Crystal record: Ti5Fe4Ga (P4/mmm)

The starting structure is a calculated one from the Alexandria database (agm006031929).

We optimised the atoms and lattice with plane-wave r2SCAN in our DFT code, keeping the symmetry. We then ran the hybrid HSE06 (our DFT code) on the result. For comparison we relaxed it with PBEsol (our DFT code) and the machine-learned potential SevenNet-0.

Computing times, on virtual CPUs of a shared AMD EPYC server
Method | k-points | One run
r2SCAN (our DFT code) | 11×11×2 | 58 s on 1 CPU
r2SCAN (VASP) | 11×11×2 | not given
PBEsol (our DFT code) | 11×11×2 | 42 s on 1 CPU
r2SCAN+rVV10 (our DFT code) | 11×11×2 | 85 s on 4 CPUs
r2SCAN-L (VASP) | 11×11×2 | not given
HSE06 (our DFT code) | 10×10×2 | 1.7 min on 4 CPUs
SevenNet-0 | n/a | under 1 s on 1 CPU
One run is the wall time to compute the 10-atom cell from scratch, at fixed geometry with those k-points, plus any analysis of its bands, orbitals and charges, which differs between methods.

The properties listed below are for a state with no moment on Fe. HSE06 tends to make a metal's bands too wide and its moments too large, so a GGA is often nearer to measurement. The density of states is a broadened average over interpolated bands, and can be 20% or more from the value at the Fermi level itself.

Tetragonal, P4/mmm (No. 123), with a = 2.941 Å, c = 15.314 Å
Ti 1a (0, 0, 0), 2g (0, 0, 0.1913), 2g (0, 0, 0.3830)
Fe 2h (1/2, 1/2, 0.0957), 2h (1/2, 1/2, 0.2873)
Ga 1d (1/2, 1/2, 1/2)

At 0 K, PBEsol finds no imaginary vibration at the zone centre, though SevenNet-0 finds a vibration that is very soft or unstable.

Property | r2SCAN | HSE06 | PBEsol | SevenNet-0
Formation energy (eV/atom) | −0.255 | n/a | −0.455 | −0.468
Volume per atom (Å³) | 13.24 | n/a | 12.98 | 13.61
Bulk modulus (GPa) | n/a | n/a | 184 | 133
Density of states at E_F (states/eV per atom) | 0.45 | 0.22 | 0.61 | n/a
Shear modulus (GPa) | n/a | n/a | 81 | 13
Debye temperature from elasticity (K) | n/a | n/a | 488 | 200
Highest phonon at Γ (cm⁻¹) | n/a | n/a | 378 | 288

It has no band gap in r2SCAN, and the states at the Fermi level are mainly Ti d and Fe d. It has none in HSE06 either.